Relaxed structures: Ag3Sb

In Ag3Sb, every Ag atom was replaced by Li, In or Hg. Each began in the structure of Ag3Sb, and the atoms and the lattice relaxed within its symmetry.

In3Sb (Pmm2), relaxed in PBEsol (VASP):
{"group": "Pmm2", "cell": {"a": 3.181, "b": 5.35, "c": 6.145}, "sites": [["In", "1b", 0, 0.5, 0.3135], ["In", "1c", 0.5, 0, 0.5233], ["In", "1d", 0.5, 0.5, 0.8111], ["Sb", "1a", 0, 0, 0.0321]]}

In3Sb (Pmm2), relaxed in r2SCAN (VASP):
{"group": "Pmm2", "cell": {"a": 3.156, "b": 5.412, "c": 6.491}, "sites": [["In", "1b", 0, 0.5, 0.2988], ["In", "1c", 0.5, 0, 0.5223], ["In", "1d", 0.5, 0.5, 0.7929], ["Sb", "1a", 0, 0, 0.066]]}

In3Sb (Pmm2), relaxed in LDA (SIESTA):
{"group": "Pmm2", "cell": {"a": 3.157, "b": 5.313, "c": 6.094}, "sites": [["In", "1b", 0, 0.5, 0.3136], ["In", "1c", 0.5, 0, 0.5256], ["In", "1d", 0.5, 0.5, 0.8063], ["Sb", "1a", 0, 0, 0.0345]]}

Hg3Sb (Pmmm), unstable to distortion according to a learned potential, relaxed in PBEsol (VASP):
{"group": "Pmmm", "cell": {"a": 3.171, "b": 5.524, "c": 5.575}, "sites": [["Hg", "1b", 0.5, 0, 0], ["Hg", "1e", 0, 0.5, 0], ["Hg", "1h", 0.5, 0.5, 0.5], ["Sb", "1c", 0, 0, 0.5]]}

Hg3Sb (Pmmm), unstable to distortion according to a learned potential, relaxed in r2SCAN (VASP):
{"group": "Pmmm", "cell": {"a": 3.222, "b": 5.652, "c": 5.748}, "sites": [["Hg", "1b", 0.5, 0, 0], ["Hg", "1e", 0, 0.5, 0], ["Hg", "1h", 0.5, 0.5, 0.5], ["Sb", "1c", 0, 0, 0.5]]}

Hg3Sb (Pmm2), held on the lattice of Ag3Sb, relaxed in LDA (SIESTA):
{"group": "Pmm2", "cell": {"a": 3.156, "b": 4.652, "c": 5.015}, "sites": [["Hg", "1b", 0, 0.5, 0.3595], ["Hg", "1c", 0.5, 0, 0.4851], ["Hg", "1d", 0.5, 0.5, 0.8463], ["Sb", "1a", 0, 0, 0.989]]}
